Relaxed structures: WMoIrRh

In WMoIrRh, every W atom was replaced by Al, Co or Ta. Each began in the structure of WMoIrRh, and the atoms and the lattice relaxed within its symmetry.

WMoIrRh (Pmmm), relaxed in PBEsol (our DFT code):
{"group": "Pmmm", "cell": {"a": 3.861, "b": 3.868, "c": 3.88}, "sites": [["Ir", "1d", 0.5, 0, 0.5], ["Mo", "1f", 0.5, 0.5, 0], ["Rh", "1g", 0, 0.5, 0.5], ["W", "1a", 0, 0, 0]]}

WMoIrRh (Pmmm), relaxed in rev-vdW-DF2 (VASP):
{"group": "Pmmm", "cell": {"a": 3.881, "b": 3.888, "c": 3.901}, "sites": [["Ir", "1d", 0.5, 0, 0.5], ["Mo", "1f", 0.5, 0.5, 0], ["Rh", "1g", 0, 0.5, 0.5], ["W", "1a", 0, 0, 0]]}

WMoIrRh (Pmmm), relaxed in OFR2 (VASP):
{"group": "Pmmm", "cell": {"a": 3.868, "b": 3.875, "c": 3.887}, "sites": [["Ir", "1d", 0.5, 0, 0.5], ["Mo", "1f", 0.5, 0.5, 0], ["Rh", "1g", 0, 0.5, 0.5], ["W", "1a", 0, 0, 0]]}

WMoIrRh (Pmmm), relaxed in HSE06 (our DFT code):
{"group": "Pmmm", "cell": {"a": 3.853, "b": 3.86, "c": 3.893}, "sites": [["Ir", "1d", 0.5, 0, 0.5], ["Mo", "1f", 0.5, 0.5, 0], ["Rh", "1g", 0, 0.5, 0.5], ["W", "1a", 0, 0, 0]]}

AlMoIrRh (Pmmm), unstable to distortion according to a learned potential, relaxed in PBEsol (our DFT code):
{"group": "Pmmm", "cell": {"a": 3.669, "b": 3.795, "c": 4.091}, "sites": [["Al", "1a", 0, 0, 0], ["Ir", "1d", 0.5, 0, 0.5], ["Mo", "1g", 0, 0.5, 0.5], ["Rh", "1f", 0.5, 0.5, 0]]}

AlMoIrRh (Pmmm), unstable to distortion according to a learned potential, relaxed in OFR2 (VASP):
{"group": "Pmmm", "cell": {"a": 3.67, "b": 3.816, "c": 4.083}, "sites": [["Al", "1a", 0, 0, 0], ["Ir", "1d", 0.5, 0, 0.5], ["Mo", "1g", 0, 0.5, 0.5], ["Rh", "1f", 0.5, 0.5, 0]]}

AlMoIrRh (Pmmm), unstable to distortion according to a learned potential, relaxed in HSE06 (our DFT code):
{"group": "Pmmm", "cell": {"a": 3.641, "b": 3.801, "c": 4.121}, "sites": [["Al", "1a", 0, 0, 0], ["Ir", "1d", 0.5, 0, 0.5], ["Mo", "1g", 0, 0.5, 0.5], ["Rh", "1f", 0.5, 0.5, 0]]}

AlMoIrRh (Pmmm), unstable to distortion according to a learned potential, relaxed in LDA (SIESTA):
{"group": "Pmmm", "cell": {"a": 3.655, "b": 3.773, "c": 4.066}, "sites": [["Al", "1a", 0, 0, 0], ["Ir", "1d", 0.5, 0, 0.5], ["Mo", "1g", 0, 0.5, 0.5], ["Rh", "1f", 0.5, 0.5, 0]]}

CoMoIrRh (Pmmm), relaxed in PBEsol (our DFT code):
{"group": "Pmmm", "cell": {"a": 3.714, "b": 3.759, "c": 3.77}, "sites": [["Co", "1a", 0, 0, 0], ["Ir", "1d", 0.5, 0, 0.5], ["Mo", "1g", 0, 0.5, 0.5], ["Rh", "1f", 0.5, 0.5, 0]]}

CoMoIrRh (Pmmm), relaxed in OFR2 (VASP):
{"group": "Pmmm", "cell": {"a": 3.715, "b": 3.765, "c": 3.778}, "sites": [["Co", "1a", 0, 0, 0], ["Ir", "1d", 0.5, 0, 0.5], ["Mo", "1g", 0, 0.5, 0.5], ["Rh", "1f", 0.5, 0.5, 0]]}

CoMoIrRh (Pmmm), relaxed in HSE06 (our DFT code):
{"group": "Pmmm", "cell": {"a": 3.689, "b": 3.758, "c": 3.784}, "sites": [["Co", "1a", 0, 0, 0], ["Ir", "1d", 0.5, 0, 0.5], ["Mo", "1g", 0, 0.5, 0.5], ["Rh", "1f", 0.5, 0.5, 0]]}

CoMoIrRh (Pmmm), relaxed in LDA (SIESTA):
{"group": "Pmmm", "cell": {"a": 3.697, "b": 3.734, "c": 3.748}, "sites": [["Co", "1a", 0, 0, 0], ["Ir", "1d", 0.5, 0, 0.5], ["Mo", "1g", 0, 0.5, 0.5], ["Rh", "1f", 0.5, 0.5, 0]]}

TaMoIrRh (Pmmm), relaxed in PBEsol (our DFT code):
{"group": "Pmmm", "cell": {"a": 3.872, "b": 3.912, "c": 3.94}, "sites": [["Ir", "1d", 0.5, 0, 0.5], ["Mo", "1g", 0, 0.5, 0.5], ["Rh", "1f", 0.5, 0.5, 0], ["Ta", "1a", 0, 0, 0]]}

TaMoIrRh (Pmmm), relaxed in rev-vdW-DF2 (VASP):
{"group": "Pmmm", "cell": {"a": 3.894, "b": 3.937, "c": 3.965}, "sites": [["Ir", "1d", 0.5, 0, 0.5], ["Mo", "1g", 0, 0.5, 0.5], ["Rh", "1f", 0.5, 0.5, 0], ["Ta", "1a", 0, 0, 0]]}

TaMoIrRh (Pmmm), relaxed in OFR2 (VASP):
{"group": "Pmmm", "cell": {"a": 3.878, "b": 3.92, "c": 3.947}, "sites": [["Ir", "1d", 0.5, 0, 0.5], ["Mo", "1g", 0, 0.5, 0.5], ["Rh", "1f", 0.5, 0.5, 0], ["Ta", "1a", 0, 0, 0]]}

TaMoIrRh (Pmmm), relaxed in HSE06 (our DFT code):
{"group": "Pmmm", "cell": {"a": 3.868, "b": 3.923, "c": 3.946}, "sites": [["Ir", "1d", 0.5, 0, 0.5], ["Mo", "1g", 0, 0.5, 0.5], ["Rh", "1f", 0.5, 0.5, 0], ["Ta", "1a", 0, 0, 0]]}

TaMoIrRh (Pmmm), relaxed in LDA (SIESTA):
{"group": "Pmmm", "cell": {"a": 3.849, "b": 3.888, "c": 3.913}, "sites": [["Ir", "1d", 0.5, 0, 0.5], ["Mo", "1g", 0, 0.5, 0.5], ["Rh", "1f", 0.5, 0.5, 0], ["Ta", "1a", 0, 0, 0]]}

TaMoIrRh (Pmmm), held on the lattice of WMoIrRh, relaxed in r2SCAN (our DFT code):
{"group": "Pmmm", "cell": {"a": 3.877, "b": 3.888, "c": 3.896}, "sites": [["Ir", "1d", 0.5, 0, 0.5], ["Mo", "1f", 0.5, 0.5, 0], ["Rh", "1g", 0, 0.5, 0.5], ["Ta", "1a", 0, 0, 0]]}

TaMoIrRh (Pmmm), held on the lattice of WMoIrRh, relaxed in PBEsol (our DFT code):
{"group": "Pmmm", "cell": {"a": 3.861, "b": 3.868, "c": 3.88}, "sites": [["Ir", "1d", 0.5, 0, 0.5], ["Mo", "1f", 0.5, 0.5, 0], ["Rh", "1g", 0, 0.5, 0.5], ["Ta", "1a", 0, 0, 0]]}

TaMoIrRh (Pmmm), held on the lattice of WMoIrRh, relaxed in OFR2 (VASP):
{"group": "Pmmm", "cell": {"a": 3.868, "b": 3.875, "c": 3.887}, "sites": [["Ir", "1d", 0.5, 0, 0.5], ["Mo", "1f", 0.5, 0.5, 0], ["Rh", "1g", 0, 0.5, 0.5], ["Ta", "1a", 0, 0, 0]]}

TaMoIrRh (Pmmm), held on the lattice of WMoIrRh, relaxed in HSE06 (our DFT code):
{"group": "Pmmm", "cell": {"a": 3.854, "b": 3.861, "c": 3.892}, "sites": [["Ir", "1d", 0.5, 0, 0.5], ["Mo", "1f", 0.5, 0.5, 0], ["Rh", "1g", 0, 0.5, 0.5], ["Ta", "1a", 0, 0, 0]]}

TaMoIrRh (Pmmm), held on the lattice of WMoIrRh, relaxed in LDA (SIESTA):
{"group": "Pmmm", "cell": {"a": 3.844, "b": 3.846, "c": 3.861}, "sites": [["Ir", "1d", 0.5, 0, 0.5], ["Mo", "1f", 0.5, 0.5, 0], ["Rh", "1g", 0, 0.5, 0.5], ["Ta", "1a", 0, 0, 0]]}
